Sr2TiIrO6 (P4/mcc)

This crystal was derived from Sr2TiRuO6 (I4/m; itself made from SrTiO3 by substitution) by replacing Ru by Ir, then rearranging the Ti and Ir atoms into a pattern of space group P4/mcc.

How was it computed?
Structure relaxed by PBE in the program Quantum ESPRESSO. Relaxed separately: the machine-learned potential MACE-MPA-0.

Computing times, on virtual CPUs of a shared server
Method | k-points | One run
PBE (Quantum ESPRESSO) | 5×5×4 | 3.1 min on 8 CPUs
r2SCAN (VASP) | 5×5×4 | not given
MACE-MPA-0 | n/a | under 1 s on 1 CPU
One run is the wall time to compute the 20-atom cell from scratch, at fixed geometry with those k-points, plus any analysis of its bands, orbitals and charges, which differs between methods.

A machine-learned potential finds that this structure, once disturbed, distorts and gains at least 11 meV per atom. The density of states is a broadened average over interpolated bands, and can be 20% or more from the value at the Fermi level itself. The orbitals' densities at the program's own Fermi level add up to more than the PBE density of states. Two such values in three are over 10% too low, and some by half. A review of the runs doubts the density of states, as the average over energy may be far from the value at the Fermi level itself, and can even change the other way.

What does the calculation predict?
Property | PBE | MACE-MPA-0
Formation energy (eV/atom) | −2.370 | −2.519
Volume per atom (Å³) | 12.36 | 12.49
Density of states within 0.4 eV of E_F (states/eV per atom) | 0.31 | n/a

It has no band gap in PBE, and the states at the Fermi level are mainly Ir d and O p.

What is known of its stability?
At 0 K, MACE-MPA-0 finds it unstable, with imaginary vibration at the zone centre (down to 126i cm⁻¹). In PBE another ordering, of space group I4/m, lies 21 meV/atom lower.

Where are the atoms?
data_Sr2TiIrO6
_symmetry_space_group_name_H-M 'P4/mcc'
_symmetry_Int_Tables_number 124
_cell_length_a 5.598
_cell_length_b 5.598
_cell_length_c 7.89
_cell_angle_alpha 90
_cell_angle_beta 90
_cell_angle_gamma 90
loop_
_atom_site_label
_atom_site_fract_x
_atom_site_fract_y
_atom_site_fract_z
O1 0.2755 0.2174 0
O2 0 0 0.25
O3 0.5 0.5 0.25
Ti1 0 0 0
Ir1 0.5 0.5 0
Sr1 0 0.5 0.25